Magnetic moments of KV3O8 (P21/m)

The starting structure is Materials Project mp-19172.

VASP relaxed the atoms and the lattice in PBE+U, with PBE PAW potentials (O, K_sv, V_pv), a 520 eV cutoff, Gaussian smearing of 0.05 eV, U = 3.25 eV on V d and 5×3×3 k-points along the computed cell's own vectors. r2SCAN was run once at that geometry, with no U, from the same starting spins. The spins are collinear and spin–orbit coupling is left out, so no moment has an orbital part. An atom's moment is the part within a sphere round it, so the atoms' moments needn't add up to the cell's.

Computing times, on virtual CPUs of a shared server
Method | k-points | Work | Runs | Total CPU time
PBE+U (VASP) | 5×3×3 | 1 cell of 24 atoms, relaxed | 7 | 4.4 h
r2SCAN (VASP) | 5×3×3 | 1 cell of 24 atoms, fixed geometry | 1 | 96 min
A total includes any relaxation, mostly from another method's geometry, and further runs for band edges, spin states, other properties or references, whose cells and meshes can differ.

The PBE+U formation energy is against the pure elements, each relaxed by the same method but with no U on V. It includes the fitted corrections of Wang et al. (2021) that the Materials Project uses: −0.687 eV for each O and −1.700 eV for each V. In a test on known compounds, such values lay typically 0.05 eV per atom from measured enthalpies, and over 0.18 in one case of ten. It doesn't show whether the crystal is stable against other compounds.

The crystal is monoclinic (P21/m). Its 24-atom cell in JSON:
{"lattice_angstrom": [[5.1462, 0.0, -0.1829], [0.0, 8.8171, 0.0], [-1.3969, 0.0, 7.9131]], "species": ["O", "O", "O", "O", "O", "O", "O", "O", "O", "O", "O", "O", "O", "O", "O", "O", "K", "K", "V", "V", "V", "V", "V", "V"], "fractional": [[0.6694, 0.5908, 0.5012], [0.3306, 0.0908, 0.4988], [0.9347, 0.25, 0.6007], [0.1379, 0.6062, 0.7114], [0.6059, 0.4505, 0.8362], [0.3306, 0.4092, 0.4988], [0.0653, 0.75, 0.3993], [0.3941, 0.5495, 0.1638], [0.8621, 0.3938, 0.2886], [0.6085, 0.75, 0.7493], [0.6059, 0.0495, 0.8362], [0.8621, 0.1062, 0.2886], [0.1379, 0.8938, 0.7114], [0.3915, 0.25, 0.2507], [0.3941, 0.9505, 0.1638], [0.6694, 0.9092, 0.5012], [0.0088, 0.25, 0.955], [0.9912, 0.75, 0.045], [0.4602, 0.5588, 0.6794], [0.4602, 0.9412, 0.6794], [0.9232, 0.75, 0.5619], [0.5398, 0.4412, 0.3206], [0.0768, 0.25, 0.4381], [0.5398, 0.0588, 0.3206]]}

Spin moments in μB, in the same order of atoms:
PBE+U: 0.00 0.00 0.00 0.00 0.00 0.00 0.00 0.00 0.00 0.00 0.00 0.00 0.00 0.00 0.00 0.00 0.00 0.00 0.00 0.00 0.00 0.00 0.00 0.00
r2SCAN: 0.00 0.00 0.00 0.00 0.00 0.00 0.00 0.00 0.00 0.00 0.00 0.00 0.00 0.00 0.00 0.00 0.00 0.00 0.00 0.00 0.00 0.00 0.00 0.00

Net spin moment of the 24-atom cell: PBE+U gives 0.00 μB, r2SCAN gives 0.00 μB
Formation energy: PBE+U gives −2.369 eV/atom
Volume: PBE+U gives 14.87 Å³ per atom

In PBE+U the state given has no atom with a moment of 0.1 μB or more, and a gap at the computed k-points. Its spins started with sizes of 3 μB on V. The crystal was first relaxed from a start with parallel spins, and two other patterns of signs were then tried at that geometry. Both ended with much the same moments as the first. An order that wasn't tried may lie lower. The relaxation kept the symmetry of the atoms and their starting spins. Any distortions of under 0.02 Å were then averaged out.